Relaxed structures: GaSe

The amount of Be in GaSe was varied, by putting it in place of one Ga atom in cells of 32 and 8 atoms. In each cell the atoms and the lattice relaxed.

GaSe (P63/mmc), relaxed in HSE06+D3(BJ) (VASP):
{"group": "P6_3/mmc", "cell": {"a": 3.723, "c": 15.694}, "sites": [["Ga", "4f", "1/3", "2/3", 0.1727], ["Se", "4f", "1/3", "2/3", 0.5988]]}

Be substituting for Ga in GaSe (P63/mmc), 6.25% Be, spin-polarized, relaxed in r2SCAN+D3(BJ) (VASP):
{"group": "P3m1", "cell": {"a": 7.507, "c": 15.72}, "sites": [["Be", "1a", 0, 0, 0.1599], ["Ga", "1a", 0, 0, 0.3088], ["Ga", "1c", "2/3", "1/3", 0.6738], ["Ga", "1c", "2/3", "1/3", 0.8285], ["Ga", "3d", 0.0007, 0.5003, 0.1731], ["Ga", "3d", 0.0019, 0.5009, 0.3277], ["Ga", "3d", 0.1666, 0.3332, 0.674], ["Ga", "3d", 0.1667, 0.3334, 0.8286], ["Se", "1a", 0, 0, 0.6007], ["Se", "1a", 0, 0, 0.9017], ["Se", "1c", "2/3", "1/3", 0.1015], ["Se", "1c", "2/3", "1/3", 0.3994], ["Se", "3d", 0.0001, 0.5001, 0.9018], ["Se", "3d", 0.0003, 0.5002, 0.6006], ["Se", "3d", 0.1604, 0.3207, 0.1071], ["Se", "3d", 0.1627, 0.3255, 0.3958]]}

Be substituting for Ga in GaSe (P63/mmc), 6.25% Be, spin-polarized, relaxed in rev-vdW-DF2 (VASP):
{"group": "P3m1", "cell": {"a": 7.576, "c": 15.738}, "sites": [["Be", "1a", 0, 0, 0.1584], ["Ga", "1a", 0, 0, 0.3074], ["Ga", "1c", "2/3", "1/3", 0.6729], ["Ga", "1c", "2/3", "1/3", 0.829], ["Ga", "3d", 0.0005, 0.5002, 0.1731], ["Ga", "3d", 0.0025, 0.5013, 0.329], ["Ga", "3d", 0.1666, 0.3333, 0.6731], ["Ga", "3d", 0.1667, 0.3335, 0.8291], ["Se", "1a", 0, 0, 0.5983], ["Se", "1a", 0, 0, 0.9037], ["Se", "1c", "2/3", "1/3", 0.0997], ["Se", "1c", "2/3", "1/3", 0.4017], ["Se", "3d", 0.0001, 0.5, 0.9038], ["Se", "3d", 0.0003, 0.5002, 0.5982], ["Se", "3d", 0.16, 0.3199, 0.1053], ["Se", "3d", 0.1621, 0.3242, 0.398]]}

Be substituting for Ga in GaSe (P63/mmc), 6.25% Be, spin-polarized, relaxed in PBEsol+D3(BJ) (GPAW):
{"group": "P3m1", "cell": {"a": 7.435, "c": 15.222}, "sites": [["Be", "1a", 0, 0, 0.1567], ["Ga", "1a", 0, 0, 0.3085], ["Ga", "1c", "2/3", "1/3", 0.6711], ["Ga", "1c", "2/3", "1/3", 0.8307], ["Ga", "3d", 0.0008, 0.5004, 0.1714], ["Ga", "3d", 0.0025, 0.5013, 0.3306], ["Ga", "3d", 0.1667, 0.3334, 0.6715], ["Ga", "3d", 0.1668, 0.3336, 0.8308], ["Se", "1a", 0, 0, 0.5937], ["Se", "1a", 0, 0, 0.9083], ["Se", "1c", "2/3", "1/3", 0.0953], ["Se", "1c", "2/3", "1/3", 0.4063], ["Se", "3d", 0.0001, 0.5001, 0.9087], ["Se", "3d", 0.0005, 0.5002, 0.5934], ["Se", "3d", 0.1596, 0.3193, 0.1009], ["Se", "3d", 0.1612, 0.3224, 0.4025]]}

Be substituting for Ga in GaSe (P63/mmc), 6.25% Be, spin-polarized, relaxed in HSE06+D3(BJ) (VASP):
{"group": "P3m1", "cell": {"a": 7.442, "c": 15.393}, "sites": [["Be", "1a", 0, 0, 0.1577], ["Ga", "1a", 0, 0, 0.3105], ["Ga", "1c", "2/3", "1/3", 0.6719], ["Ga", "1c", "2/3", "1/3", 0.8299], ["Ga", "3d", 0.0005, 0.5003, 0.3292], ["Ga", "3d", 0.1666, 0.3332, 0.6722], ["Ga", "3d", 0.1667, 0.3334, 0.83], ["Ga", "3d", 0.5002, 0.0005, 0.1718], ["Se", "1a", 0, 0, 0.5971], ["Se", "1a", 0, 0, 0.9049], ["Se", "1c", "2/3", "1/3", 0.0977], ["Se", "1c", "2/3", "1/3", 0.4037], ["Se", "3d", 0.0002, 0.5001, 0.905], ["Se", "3d", 0.0004, 0.5002, 0.597], ["Se", "3d", 0.1597, 0.3195, 0.1047], ["Se", "3d", 0.1624, 0.3248, 0.3988]]}

Be substituting for Ga in GaSe (P63/mmc), 25% Be, relaxed in r2SCAN+D3(BJ) (VASP):
8
Lattice="3.7139 0 0 -1.857 3.2164 0 0 0 15.3799" pbc="T T T"
Se 1.857 1.072 1.943
Be 0 2.144 2.35
Ga 0 2.144 4.776
Se 1.857 1.072 5.963
Se 0 2.144 9.232
Ga 1.857 1.072 10.408
Ga 1.857 1.072 12.837
Se 0 2.144 14.011

Be substituting for Ga in GaSe (P63/mmc), 25% Be, relaxed in rev-vdW-DF2 (VASP):
8
Lattice="3.7416 0 0 -1.8708 3.2404 0 0 0 15.3871" pbc="T T T"
Se 1.871 1.08 1.923
Be 0 2.16 2.345
Ga 0 2.16 4.784
Se 1.871 1.08 6.004
Se 0 2.16 9.195
Ga 1.871 1.08 10.399
Ga 1.871 1.08 12.849
Se 0 2.16 14.051

Be substituting for Ga in GaSe (P63/mmc), 25% Be, relaxed in PBEsol+D3(BJ) (GPAW):
8
Lattice="3.6797 0 0 -1.8398 3.1867 0 0 0 14.8019" pbc="T T T"
Se 1.84 1.062 1.824
Be 0 2.124 2.218
Ga 0 2.124 4.604
Se 1.84 1.062 5.826
Se 0 2.124 8.763
Ga 1.84 1.062 9.973
Ga 1.84 1.062 12.396
Se 0 2.124 13.605

Be substituting for Ga in GaSe (P63/mmc), 25% Be, relaxed in HSE06+D3(BJ) (VASP):
8
Lattice="3.6823 0 0 -1.8411 3.189 0 0 0 15.0297" pbc="T T T"
Se 1.841 1.063 1.885
Be 0 2.126 2.26
Ga 0 2.126 4.674
Se 1.841 1.063 5.863
Se 0 2.126 8.965
Ga 1.841 1.063 10.145
Ga 1.841 1.063 12.573
Se 0 2.126 13.752
